Cubic Ba3PbSe4 from first principles

Ba3PbSe4 was modelled from BaSe (Fm-3m) by replacing 25% of the Ba by Pb in an ordered pattern.

Structure relaxed by PBEsol in the program Quantum ESPRESSO. Also run on that structure: the hybrid HSE06@PBE (GPAW). Relaxed separately: the machine-learned potential PET-OMAD-S and PBE (VASP).

Computing times, on virtual CPUs of a shared server
Method | k-points | One run
PBEsol (Quantum ESPRESSO) | 4×4×4 | 2.9 min on 1 CPU
PBE (VASP) | 4×4×4 | not given
HSE06@PBE (GPAW) | 2×2×2 | not given
PET-OMAD-S | n/a | under 1 s on 1 CPU
One run is the wall time to compute the 8-atom cell from scratch, at fixed geometry with those k-points, plus any analysis of its bands, orbitals and charges, which differs between methods.

A machine-learned potential finds that this structure, once disturbed, distorts and gains at least 19 meV per atom. Spin-orbit coupling is left out of the properties listed below, though the crystal holds Pb.

The crystal is cubic (Pm-3m). Its primitive cell in POSCAR format:
Ba3PbSe4
1.0
-6.4568 0 0
0 0 6.4568
0 6.4568 0
Se Pb Ba
4 1 3
Direct
0.5 0.5 0.5
0.5 0 0
0 0.5 0
0 0 0.5
0 0 0
0 0.5 0.5
0.5 0 0.5
0.5 0.5 0

Ba has 6 Se at 3.23 Å; Pb has 6 Se at 3.23 Å.

Property | PBEsol | HSE06@PBE | PET-OMAD-S | PBE
Band gap (eV) | 1.55 | 2.04 | n/a | 1.63
Formation energy (eV/atom) | −1.651 | n/a | −1.642 | −1.687
Volume per atom (Å³) | 33.65 | n/a | 33.70 | 35.28
Bulk modulus (GPa) | 43 | n/a | 40 | 38
Harmonic-mean electron mass (m_e) | 0.185 | n/a | n/a | 0.201
Long-wavelength refractive index | 2.81 | n/a | n/a | 2.75
Shear modulus (GPa) | 22 | n/a | 21 | 21
Debye temperature from elasticity (K) | 202 | n/a | 194 | 197

In PBEsol the gap is direct in this ordered cell; the valence edge is mainly Se p and Pb s; the conduction edge is mainly Pb p.

At 0 K, PBEsol finds it unstable, with imaginary vibration at the zone centre (down to 68i cm⁻¹).